Relaxed structures: CoFe

The crystal structure of CoFe was changed from R-3m to CsCl type, Cmmm or CuPt type. The composition was held, and the atoms and the lattice relaxed within each structure's symmetry.

CoFe (R-3m), started as R-3m, spin-polarized, unstable to distortion according to a learned potential, relaxed in PBE (VASP):
{"group": "R-3m", "cell": {"a": 2.513, "c": 24.971}, "sites": [["Co", "6c", 0, 0, 0.1269], ["Fe", "6c", 0, 0, 0.3764]]}
